Tetragonal Ta3W2C5 from first principles

The starting structure is that of TaC (Fm-3m), with 2/5 of the Ta replaced by W in one ordered arrangement.

How was it computed?
Structure relaxed by PBE in the program VASP. Relaxed separately: the machine-learned potential PET-OMAD-S.

Computing times, on virtual CPUs of a shared server
Method | k-points | One run
PBE (VASP) | 10×10×10 | 3 min on 2 CPUs
r2SCAN (VASP) | 10×10×10 | 5.4 min on 2 CPUs
PET-OMAD-S | n/a | under 1 s on 1 CPU
One run is the wall time to compute the 10-atom cell from scratch, at fixed geometry with those k-points, plus any analysis of its bands, orbitals and charges, which differs between methods.

A machine-learned potential finds that this structure, once disturbed, distorts and gains at least 7 meV per atom. The density of states is a broadened average over interpolated bands, and can be 20% or more from the value at the Fermi level itself. The formation energy's elemental references include diamond-cubic C.

Where are the atoms?
The crystal is tetragonal (I4/mmm). Its primitive cell in JSON:
{"lattice_angstrom": [[0.0, -3.1367, 0.0], [-3.1367, 0.0, 0.0], [1.5683, -1.5683, -11.1203]], "species": ["C", "C", "C", "C", "C", "Ta", "Ta", "Ta", "W", "W"], "fractional": [[0.7996, 0.2004, 0.4007], [0.2004, 0.7996, 0.5993], [0.5992, 0.4008, 0.8016], [0.0, 0.0, 0.0], [0.4008, 0.5992, 0.1984], [0.3021, 0.6979, 0.3958], [0.6979, 0.3021, 0.6042], [0.5, 0.5, 0.0], [0.8995, 0.1005, 0.201], [0.1005, 0.8995, 0.799]]}

What does the calculation predict?
Formation energy (eV/atom): PBE gives −0.295, PET-OMAD-S gives −0.324
Volume per atom (Å³): PBE gives 10.94, PET-OMAD-S gives 10.68
Bulk modulus (GPa): PET-OMAD-S gives 327
Density of states at E_F (states/eV per atom): PBE gives 0.35

It has no band gap in PBE, and the states at the Fermi level are mainly W d and Ta d.

What has been measured?
A sample of this composition has been made, with a cell that fits Fm-3m (Demirskyi et al., 2023).

What is known of its stability?
At 0 K, PET-OMAD-S finds it unstable, with imaginary vibration at the zone centre (down to 33i cm⁻¹).